Hexagonal V4ZnC2Sb from first principles

This crystal was modelled from V4InC2Sb (P-6m2) by replacing In by Zn.

r2SCAN: meta-GGA DFT (our DFT code), gave the structure
PBEsol: plane-wave DFT (our DFT code), relaxed for itself

Computing times, on virtual CPUs of a shared AMD EPYC server
Method | k-points | One run
r2SCAN (our DFT code) | 15×15×3 | 53 s on 1 CPU
PBEsol (our DFT code) | 15×15×3 | 32 s on 1 CPU
r2SCAN+SOC (our DFT code) | 15×15×3 | 2 min on 1 CPU
mBEEF (VASP) | 15×15×3 | not given
HSE06 (our DFT code) | 12×12×3 | 46 s on 6 CPUs
HISS+SOC (our DFT code) | 12×12×3 | 2.8 min on 16 CPUs
PBEsol+DMFT (w2dynamics) | 20×20×4 | not given
One run is the wall time to compute the 8-atom cell from scratch, at fixed geometry with those k-points, plus any analysis of its bands, orbitals and charges, which differs between methods. DMFT's k-points and times are for primitive cells, which can have fewer atoms, and one run covers its bands and all the iterations of its loop.

The formation energy's elemental references include diamond-cubic C. The resistivity is only the part that phonons cause in a perfect, ordered crystal, by the Boltzmann equation with harmonic phonons and no thermal expansion. In tests, half of 74 compounds measured 1.1 to 2 times r2SCAN's value, or 1.2 to 2.1 times PBEsol's, in part from their defects. A quarter measured more, carbides often several times as much, and a few about a third less than was computed. With a mean free path under about 3 nm a real metal's resistivity begins to saturate. That is left out, and may be why PBEsol puts titanium's and vanadium's about 25% high. Vanadium's is 60% high in r2SCAN, which makes its coupling too strong. The mean over directions is the inverse of the mean conductivity, and is near a polycrystal's value.

The crystal is hexagonal (P-6m2). Its primitive cell in extended XYZ format, in Å:
8
Lattice="3.0592 0 0 -1.5296 2.6493 0 0 0 12.5495" pbc="T T T"
C 1.53 0.883 3.103
C 1.53 0.883 9.447
V 0 0 4.143
V 0 0 8.406
V 0 1.766 2.109
V 0 1.766 10.44
Zn 0 0 0
Sb 0 1.766 6.275

At 0 K, r2SCAN finds no imaginary vibration in a supercell of 400 atoms.

Property | r2SCAN | PBEsol
Formation energy (eV/atom) | −0.358 | −0.355
Volume per atom (Å³) | 12.71 | 12.43
Resistivity from phonons at 300 K (mean over directions), in μΩ cm | n/a | 89.1
Bulk modulus (GPa) | n/a | 165

It has no band gap in r2SCAN, and the states at the Fermi level are mainly V d. It has none in HSE06 or HISS+SOC either. Dynamical mean-field theory (PBEsol+DMFT in w2dynamics; U = 4.9 eV and J = 0.64 eV on V d; a static U of 2 eV on Sb p) describes the paramagnet at 600 K. Such results depend on U and J, and some true Mott insulators stay metals. The paramagnet is a Fermi liquid. It has a mass enhancement of 1.3 and no large unscreened d moment.